Relaxed structures: AuAg

Films of AuAg with (10-10) faces were cut to different thicknesses. Each has the bulk's composition, and bare surfaces. Indices refer to the conventional cell of the ordered crystal (R-3m). On the cubic axes of the simpler crystal in which Ag and Au aren't told apart, (10-10) is of the type {211}. The in-plane lattice was held at the bulk's, and all atoms relaxed.

AuAg (R-3m), relaxed in PBE (VASP):
{"group": "R-3m", "cell": {"a": 2.921, "c": 14.473}, "sites": [["Ag", "3b", 0, 0, 0.5], ["Au", "3a", 0, 0, 0]]}

The (10-10) surface of AuAg (R-3m), 4.2 Å film, relaxed in PBE (VASP):
10
Lattice="14.4736 0 0 0 2.9209 0 0 0 16.3979" pbc="T T F"
Ag 2.098 0 6.945
Au 9.378 0 7.002
Au 4.53 1.46 6.953
Ag 11.835 1.46 6.994
Au 0 1.46 8.199
Ag 7.237 1.46 8.199
Au 5.095 0 9.395
Ag 2.639 1.46 9.404
Au 9.944 1.46 9.445
Ag 12.376 0 9.453

The (10-10) surface of AuAg (R-3m), 5.1 Å film, relaxed in PBE (VASP):
12
Lattice="14.4736 0 0 0 2.9209 0 0 0 17.2473" pbc="T T F"
Au 4.194 1.46 6.304
Ag 6.912 1.46 7.175
Au 9.335 0 7.263
Ag 2.027 0 7.354
Ag 11.738 1.46 7.583
Au 14.373 1.46 8.51
Au 4.925 0 8.737
Ag 7.56 0 9.664
Ag 2.798 1.46 9.894
Au 9.963 1.46 9.984
Ag 12.386 0 10.072
Au 0.63 0 10.943

The (10-10) surface of AuAg (R-3m), 5.9 Å film, relaxed in PBE (VASP):
14
Lattice="14.4736 0 0 0 2.9209 0 0 0 18.0968" pbc="T T F"
Au 4.65 1.46 6.644
Ag 11.927 1.46 6.595
Ag 2.295 0 7.315
Au 9.611 0 7.419
Au 14.429 1.46 7.977
Ag 7.246 1.46 8.105
Au 4.825 0 9.048
Ag 12.061 0 9.048
Ag 2.403 1.46 9.992
Au 9.694 1.46 10.119
Au 0.038 0 10.678
Ag 7.354 0 10.782
Au 4.999 1.46 11.453
Ag 12.196 1.46 11.502

The (10-10) surface of AuAg (R-3m), 6.8 Å film, relaxed in PBE (VASP):
16
Lattice="14.4736 0 0 0 2.9209 0 0 0 18.9463" pbc="T T F"
Ag 1.825 0 6.889
Au 9.06 0 6.901
Ag 11.473 1.46 7.119
Au 4.187 1.46 7.241
Au 14.119 1.46 7.876
Ag 6.897 1.46 8.004
Ag 2.215 1.46 9.422
Au 9.513 1.46 9.361
Ag 12.259 0 9.524
Au 4.96 0 9.585
Ag 7.576 0 10.942
Au 0.354 0 11.07
Au 10.286 0 11.706
Ag 3.001 0 11.828
Au 5.414 1.46 12.045
Ag 12.649 1.46 12.057
